Relaxed structures: RuSb2

In RuSb2, one Ru atom in 8 was replaced by Cu or Ag. All runs used one cell of 24 atoms, in which the atoms and the lattice relaxed.

Cu substituting for Ru in RuSb2 (Pnnm), 1 in 8, spin-polarized, relaxed in PBE:
{"group": "C2/m", "cell": {"a": 11.974, "b": 13.139, "c": 9.007, "beta": 131.63}, "sites": [["Cu", "2a", 0, 0, 0], ["Ru", "2b", 0, 0.5, 0], ["Ru", "4g", 0, 0.2587, 0], ["Ru", "4h", 0, 0.125, 0.5], ["Ru", "4h", 0, 0.3739, 0.5], ["Sb", "4i", 0.223, 0.5, 0.6295], ["Sb", "4i", 0.2281, 0, 0.6457], ["Sb", "8j", 0.085, 0.128, 0.8582], ["Sb", "8j", 0.0883, 0.3764, 0.8578], ["Sb", "8j", 0.2306, 0.2485, 0.6438]]}

Ag substituting for Ru in RuSb2 (Pnnm), 1 in 8, spin-polarized, relaxed in PBE:
{"group": "C2/m", "cell": {"a": 12.006, "b": 13.24, "c": 9.045, "beta": 131.58}, "sites": [["Ag", "2a", 0, 0, 0], ["Ru", "2b", 0, 0.5, 0], ["Ru", "4g", 0, 0.2603, 0], ["Ru", "4h", 0, 0.1283, 0.5], ["Ru", "4h", 0, 0.375, 0.5], ["Sb", "4i", 0.0798, 0.5, 0.3519], ["Sb", "4i", 0.0978, 0, 0.3821], ["Sb", "8j", 0.0869, 0.2518, 0.3558], ["Sb", "8j", 0.2306, 0.3769, 0.1429], ["Sb", "8j", 0.2311, 0.1328, 0.1439]]}
